Relaxed structures: Sc4Rh5In

One point defect at a time was put into Sc4Rh5In: Sc-on-Rh antisite (next to 8 Sc); Rh vacancy (next to 6 Rh and 8 Sc). The perfect cell has 40 atoms. Its lattice was held, and the atoms relaxed.

Sc4Rh5In (P4/mmm), relaxed in PBEsol:
{"group": "P4/mmm", "cell": {"a": 3.202, "c": 15.75}, "sites": [["In", "1b", 0, 0, 0.5], ["Rh", "1c", 0.5, 0.5, 0], ["Rh", "2h", 0.5, 0.5, 0.1996], ["Rh", "2h", 0.5, 0.5, 0.3986], ["Sc", "2g", 0, 0, 0.1008], ["Sc", "2g", 0, 0, 0.3017]]}

A neutral Sc-on-Rh antisite (next to 8 Sc) in Sc4Rh5In (P4/mmm), 40-atom cell, relaxed in r2SCAN:
{"group": "I4/mmm", "cell": {"a": 6.446, "c": 31.77}, "sites": [["In", "8f", 0.25, 0.25, 0.25], ["Rh", "2a", 0, 0, 0], ["Rh", "4c", 0, 0.5, 0], ["Rh", "4e", 0, 0, 0.1014], ["Rh", "4e", 0, 0, 0.1995], ["Rh", "4e", 0, 0, 0.2999], ["Rh", "4e", 0, 0, 0.4018], ["Rh", "8g", 0, 0.5, 0.1014], ["Rh", "8g", 0, 0.5, 0.1999], ["Sc", "2b", 0, 0, 0.5], ["Sc", "16m", 0.2421, 0.2421, 0.0526], ["Sc", "16m", 0.2487, 0.2487, 0.3481]]}

A neutral Sc-on-Rh antisite (next to 8 Sc) in Sc4Rh5In (P4/mmm), 40-atom cell, relaxed in PBEsol:
{"group": "I4/mmm", "cell": {"a": 6.405, "c": 31.501}, "sites": [["In", "8f", 0.25, 0.25, 0.25], ["Rh", "2a", 0, 0, 0], ["Rh", "4c", 0, 0.5, 0], ["Rh", "4e", 0, 0, 0.1012], ["Rh", "4e", 0, 0, 0.1993], ["Rh", "4e", 0, 0, 0.3001], ["Rh", "4e", 0, 0, 0.4019], ["Rh", "8g", 0, 0.5, 0.1013], ["Rh", "8g", 0, 0.5, 0.1997], ["Sc", "2b", 0, 0, 0.5], ["Sc", "16m", 0.2422, 0.2422, 0.0524], ["Sc", "16m", 0.2488, 0.2488, 0.3483]]}

A neutral Rh vacancy (next to 6 Rh and 8 Sc) in Sc4Rh5In (P4/mmm), 40-atom cell, relaxed in r2SCAN:
{"group": "I4mm", "cell": {"a": 6.446, "c": 31.77}, "sites": [["In", "8c", 0.2491, 0.2491, 0], ["Rh", "2a", 0, 0, 0.0501], ["Rh", "2a", 0, 0, 0.1495], ["Rh", "2a", 0, 0, 0.2492], ["Rh", "2a", 0, 0, 0.4511], ["Rh", "2a", 0, 0, 0.5512], ["Rh", "2a", 0, 0, 0.6505], ["Rh", "2a", 0, 0, 0.751], ["Rh", "2a", 0, 0, 0.8498], ["Rh", "2a", 0, 0, 0.9481], ["Rh", "4b", 0, 0.5, 0.0503], ["Rh", "4b", 0, 0.5, 0.1502], ["Rh", "4b", 0, 0.5, 0.2505], ["Rh", "4b", 0, 0.5, 0.3498], ["Rh", "4b", 0, 0.5, 0.4491], ["Sc", "8c", 0.2485, 0.2485, 0.4008], ["Sc", "8c", 0.2487, 0.2487, 0.3003], ["Sc", "8c", 0.2498, 0.2498, 0.0992], ["Sc", "8c", 0.2499, 0.2499, 0.1997]]}

A neutral Rh vacancy (next to 6 Rh and 8 Sc) in Sc4Rh5In (P4/mmm), 40-atom cell, relaxed in PBEsol:
{"group": "I4mm", "cell": {"a": 6.405, "c": 31.501}, "sites": [["In", "8c", 0.2491, 0.2491, 0], ["Rh", "2a", 0, 0, 0.0503], ["Rh", "2a", 0, 0, 0.1496], ["Rh", "2a", 0, 0, 0.2491], ["Rh", "2a", 0, 0, 0.4509], ["Rh", "2a", 0, 0, 0.5514], ["Rh", "2a", 0, 0, 0.6507], ["Rh", "2a", 0, 0, 0.7511], ["Rh", "2a", 0, 0, 0.8497], ["Rh", "2a", 0, 0, 0.9478], ["Rh", "4b", 0, 0.5, 0.0505], ["Rh", "4b", 0, 0.5, 0.1503], ["Rh", "4b", 0, 0.5, 0.2505], ["Rh", "4b", 0, 0.5, 0.3497], ["Rh", "4b", 0, 0.5, 0.4487], ["Sc", "8c", 0.2482, 0.2482, 0.4006], ["Sc", "8c", 0.2483, 0.2483, 0.3004], ["Sc", "8c", 0.2499, 0.2499, 0.0992], ["Sc", "8c", 0.2499, 0.2499, 0.1998]]}
